Relaxed structures: SnGe2O6

Hydrostatic pressure was applied to SnGe2O6. The atoms and the lattice relaxed at each pressure.

SnGe2O6 (C222), unstable to distortion according to a learned potential, relaxed in r2SCAN (VASP):
{"group": "C222", "cell": {"a": 5.48, "b": 9.826, "c": 6.135}, "sites": [["Ge", "4k", 0.25, 0.25, 0.1621], ["O", "4g", 0, 0.2135, 0], ["O", "8l", 0.2191, 0.3945, 0.3218], ["Sn", "2c", 0, 0.5, 0.5]]}

SnGe2O6 (C222), at 4 GPa, relaxed in r2SCAN (VASP):
{"group": "C222", "cell": {"a": 5.411, "b": 9.377, "c": 6.168}, "sites": [["Ge", "4k", 0.25, 0.25, 0.1613], ["O", "4g", 0, 0.2132, 0], ["O", "8l", 0.2321, 0.4008, 0.3203], ["Sn", "2c", 0, 0.5, 0.5]]}

SnGe2O6 (C222), at 4 GPa, relaxed in PBE (VASP):
{"group": "C222", "cell": {"a": 5.452, "b": 9.444, "c": 6.201}, "sites": [["Ge", "4k", 0.25, 0.25, 0.1611], ["O", "4g", 0, 0.2097, 0], ["O", "8l", 0.235, 0.4019, 0.3199], ["Sn", "2c", 0, 0.5, 0.5]]}

SnGe2O6 (C222), at 8 GPa, relaxed in r2SCAN (VASP):
{"group": "C222", "cell": {"a": 5.545, "b": 5.74, "c": 6.962}, "sites": [["Ge", "4k", 0.25, 0.25, 0.1445], ["O", "4g", 0, 0.2453, 0], ["O", "8l", 0.2448, 0.016, 0.3051], ["Sn", "2c", 0, 0.5, 0.5]]}

SnGe2O6 (C222), at 8 GPa, relaxed in PBE (VASP):
{"group": "C222", "cell": {"a": 5.604, "b": 5.973, "c": 6.968}, "sites": [["Ge", "4k", 0.25, 0.25, 0.1443], ["O", "4g", 0, 0.2444, 0], ["O", "8l", 0.2442, 0.0217, 0.3047], ["Sn", "2c", 0, 0.5, 0.5]]}
